Triclinic CsAuS2O8 from first principles

This crystal was derived from RbAuS2O8 (P-1) by replacing Rb by Cs.

We optimised the atoms and lattice with plane-wave HSE06 in VASP, keeping the symmetry. We then ran G0W0@HSE06 (VASP) on the result. For comparison we relaxed it with r2SCAN (VASP) and the machine-learned potential MACE-MPA-0.

Computing times, on virtual CPUs of a shared Intel Xeon server
Method | k-points | One run
HSE06 (VASP) | 4×3×2 | 7.9 min on 16 CPUs
r2SCAN (VASP) | 7×6×3 | 6.6 min on 2 CPUs
SOGGA11-X (VASP) | 4×3×2 | 4.8 min on 16 CPUs
G0W0@HSE06 (VASP) | 2×2×1 | 4.5 min on 16 CPUs
evGW0@PBEsol (VASP) | 2×2×1 | 14 min on 4 CPUs
G0W0+BSE (VASP) | 6×5×3 | 33 min on 16 CPUs
MACE-MPA-0 | n/a | under 1 s on 1 CPU
One run is the wall time to compute the 12-atom cell from scratch, at fixed geometry with those k-points, plus any analysis of its bands, orbitals and charges, which differs between methods. Semilocal runs correct the energies, forces and stresses of HSE06 (VASP) for a coarse k-mesh, and a single run's time leaves them out. The time of a method with +BSE in its name includes its semilocal bands and screening, but not the run whose gap it borrows.

The G0W0@HSE06 gap is rough, as its basis and k-mesh aren't fully converged. The formation energy's elemental references include the S8 molecule. The HSE06 k-mesh is coarse, which can put its gap about 0.05 eV off.

{"space_group": "P-1 (No. 2)", "abc_angstrom": [4.301, 5.348, 9.162], "angles": [79.81, 89.82, 76.59], "sites": [["O", "2i", 0.7709, 0.2896, 0.4012], ["O", "2i", 0.2523, 0.5894, 0.325], ["O", "2i", 0.6569, 0.5582, 0.1536], ["O", "2i", 0.4383, 0.179, 0.234], ["S", "2i", 0.5317, 0.3999, 0.2701], ["Cs", "1a", 0, 0, 0], ["Au", "1g", 0, 0.5, 0.5]]}

Au has 4 O at 1.98 Å.

Property | Method and value
Band gap (eV) | HSE06 gives 3.57, G0W0@HSE06 gives 5.51, r2SCAN gives 2.16
Formation energy (eV/atom) | HSE06 gives −1.319, r2SCAN gives −1.376, MACE-MPA-0 gives −1.409
Volume per atom (Å³) | HSE06 gives 16.80, r2SCAN gives 15.80, MACE-MPA-0 gives 17.60
Bulk modulus (GPa) | MACE-MPA-0 gives 15
Harmonic-mean hole mass (m_e) | r2SCAN gives 2.72

In HSE06 the gap is indirect; the conduction edge is mainly Au d and O p. The self-consistent evGW0@PBEsol in the program VASP gives a band gap of 5.08 eV. Excitons were added by the Bethe-Salpeter equation (G0W0+BSE, in VASP), on r2SCAN bands moved rigidly to the gap of G0W0@HSE06. In tests, such excitons' binding energies lay 10 to 90% above those of published calculations. The ions are held still. In a polar crystal their screening weakens the real binding, at times severalfold if it is well under 1 eV. The equation's k-mesh and limited bands can put its refractive index 5% off, or 10% near the absorption edge. Too narrow a borrowed gap puts the excitons too low by as much, and an index too high. In G0W0+BSE, the lowest direct exciton's binding energy is 2.63 eV, the lowest bright exciton's energy is 4.64 eV and the mean refractive index at 589 nm is 1.72. The binding energy counts from the smallest direct gap, and that exciton is dark or weak.

At 0 K, MACE-MPA-0 finds no imaginary vibration in a supercell of 48 atoms.